Relaxed structures: CaYS2

In CaYS2, one Ca atom in 8 was replaced by Sr or Zr. All runs used one cell of 32 atoms, in which the atoms and the lattice relaxed.

CaYS2 (P63/mmc), relaxed in PBEsol:
{"group": "P6_3/mmc", "cell": {"a": 3.861, "c": 13.197}, "sites": [["Ca", "2d", "1/3", "2/3", 0.75], ["S", "4f", "1/3", "2/3", 0.1201], ["Y", "2a", 0, 0, 0]]}

CaYS2 (P63/mmc), relaxed in HSE06:
{"group": "P6_3/mmc", "cell": {"a": 3.9, "c": 13.332}, "sites": [["Ca", "2c", "1/3", "2/3", 0.25], ["S", "4f", "1/3", "2/3", 0.6195], ["Y", "2a", 0, 0, 0]]}

CaYS2 (P63/mmc), relaxed in HISS:
{"group": "P6_3/mmc", "cell": {"a": 3.899, "c": 13.323}, "sites": [["Ca", "2d", "1/3", "2/3", 0.75], ["S", "4f", "1/3", "2/3", 0.1193], ["Y", "2a", 0, 0, 0]]}

Sr substituting for Ca in CaYS2 (P63/mmc), 1 in 8, relaxed in r2SCAN:
{"group": "P-6m2", "cell": {"a": 7.844, "c": 13.408}, "sites": [["Ca", "1f", "2/3", "1/3", 0.5], ["Ca", "3j", 0.0009, 0.5004, 0], ["Ca", "3k", 0.1665, 0.3329, 0.5], ["S", "2g", 0, 0, 0.3697], ["S", "2i", "2/3", "1/3", 0.1305], ["S", "6n", 0.1699, 0.3398, 0.1334], ["S", "6n", 0.5007, 0.0014, 0.3706], ["Sr", "1a", 0, 0, 0], ["Y", "2h", "1/3", "2/3", 0.2537], ["Y", "6n", 0.3341, 0.167, 0.2508]]}

Sr substituting for Ca in CaYS2 (P63/mmc), 1 in 8, relaxed in PBEsol:
{"group": "P-6m2", "cell": {"a": 7.746, "c": 13.247}, "sites": [["Ca", "1f", "2/3", "1/3", 0.5], ["Ca", "3j", 0.001, 0.5005, 0], ["Ca", "3k", 0.1664, 0.3329, 0.5], ["S", "2g", 0, 0, 0.3701], ["S", "2i", "2/3", "1/3", 0.1301], ["S", "6n", 0.1699, 0.3397, 0.133], ["S", "6n", 0.5008, 0.0015, 0.371], ["Sr", "1a", 0, 0, 0], ["Y", "2h", "1/3", "2/3", 0.2538], ["Y", "6n", 0.3341, 0.167, 0.2508]]}

Sr substituting for Ca in CaYS2 (P63/mmc), 1 in 8, relaxed in HSE06:
{"group": "P-6m2", "cell": {"a": 7.826, "c": 13.378}, "sites": [["Ca", "1f", "2/3", "1/3", 0.5], ["Ca", "3j", 0.0007, 0.5004, 0], ["Ca", "3k", 0.1665, 0.333, 0.5], ["S", "2g", 0, 0, 0.3695], ["S", "2i", "2/3", "1/3", 0.1308], ["S", "6n", 0.1699, 0.3397, 0.1335], ["S", "6n", 0.5008, 0.0015, 0.3703], ["Sr", "1a", 0, 0, 0], ["Y", "2h", "1/3", "2/3", 0.2536], ["Y", "6n", 0.3339, 0.167, 0.2507]]}

Sr substituting for Ca in CaYS2 (P63/mmc), 1 in 8, relaxed in HISS:
{"group": "P-6m2", "cell": {"a": 7.825, "c": 13.368}, "sites": [["Ca", "1f", "2/3", "1/3", 0.5], ["Ca", "3j", 0.0007, 0.5003, 0], ["Ca", "3k", 0.1665, 0.333, 0.5], ["S", "2g", 0, 0, 0.3693], ["S", "2i", "2/3", "1/3", 0.131], ["S", "6n", 0.1698, 0.3396, 0.1336], ["S", "6n", 0.5007, 0.0015, 0.3701], ["Sr", "1a", 0, 0, 0], ["Y", "2h", "1/3", "2/3", 0.2535], ["Y", "6n", 0.3339, 0.1669, 0.2506]]}

Zr substituting for Ca in CaYS2 (P63/mmc), 1 in 8, relaxed in r2SCAN:
{"group": "P-6m2", "cell": {"a": 7.785, "c": 13.244}, "sites": [["Ca", "1f", "2/3", "1/3", 0.5], ["Ca", "3j", 0.5026, 0.0051, 0], ["Ca", "3k", 0.1672, 0.3345, 0.5], ["S", "2g", 0, 0, 0.3692], ["S", "2i", "2/3", "1/3", 0.1312], ["S", "6n", 0.0014, 0.5007, 0.3678], ["S", "6n", 0.1634, 0.3268, 0.1253], ["Y", "2h", "1/3", "2/3", 0.2433], ["Y", "6n", 0.3297, 0.1649, 0.246], ["Zr", "1a", 0, 0, 0]]}

Zr substituting for Ca in CaYS2 (P63/mmc), 1 in 8, relaxed in PBEsol:
{"group": "P-6m2", "cell": {"a": 7.686, "c": 13.076}, "sites": [["Ca", "1f", "2/3", "1/3", 0.5], ["Ca", "3j", 0.5024, 0.0048, 0], ["Ca", "3k", 0.1673, 0.3345, 0.5], ["S", "2g", 0, 0, 0.3697], ["S", "2i", "2/3", "1/3", 0.1304], ["S", "6n", 0.002, 0.501, 0.368], ["S", "6n", 0.1626, 0.3252, 0.124], ["Y", "2h", "1/3", "2/3", 0.2425], ["Y", "6n", 0.3301, 0.165, 0.2465], ["Zr", "1a", 0, 0, 0]]}

Zr substituting for Ca in CaYS2 (P63/mmc), 1 in 8, relaxed in HSE06:
{"group": "P-6m2", "cell": {"a": 7.77, "c": 13.19}, "sites": [["Ca", "1f", "2/3", "1/3", 0.5], ["Ca", "3j", 0.5027, 0.0053, 0], ["Ca", "3k", 0.1673, 0.3347, 0.5], ["S", "2g", 0, 0, 0.3689], ["S", "2i", "2/3", "1/3", 0.1314], ["S", "6n", 0.0015, 0.5007, 0.3672], ["S", "6n", 0.1634, 0.3267, 0.1249], ["Y", "2h", "1/3", "2/3", 0.2425], ["Y", "6n", 0.3289, 0.1645, 0.2452], ["Zr", "1a", 0, 0, 0]]}

Zr substituting for Ca in CaYS2 (P63/mmc), 1 in 8, relaxed in HISS:
{"group": "P-6m2", "cell": {"a": 7.77, "c": 13.181}, "sites": [["Ca", "1f", "2/3", "1/3", 0.5], ["Ca", "3j", 0.5027, 0.0054, 0], ["Ca", "3k", 0.1673, 0.3347, 0.5], ["S", "2g", 0, 0, 0.3686], ["S", "2i", "2/3", "1/3", 0.1316], ["S", "6n", 0.0014, 0.5007, 0.3671], ["S", "6n", 0.1637, 0.3274, 0.1254], ["Y", "2h", "1/3", "2/3", 0.2427], ["Y", "6n", 0.329, 0.1645, 0.245], ["Zr", "1a", 0, 0, 0]]}
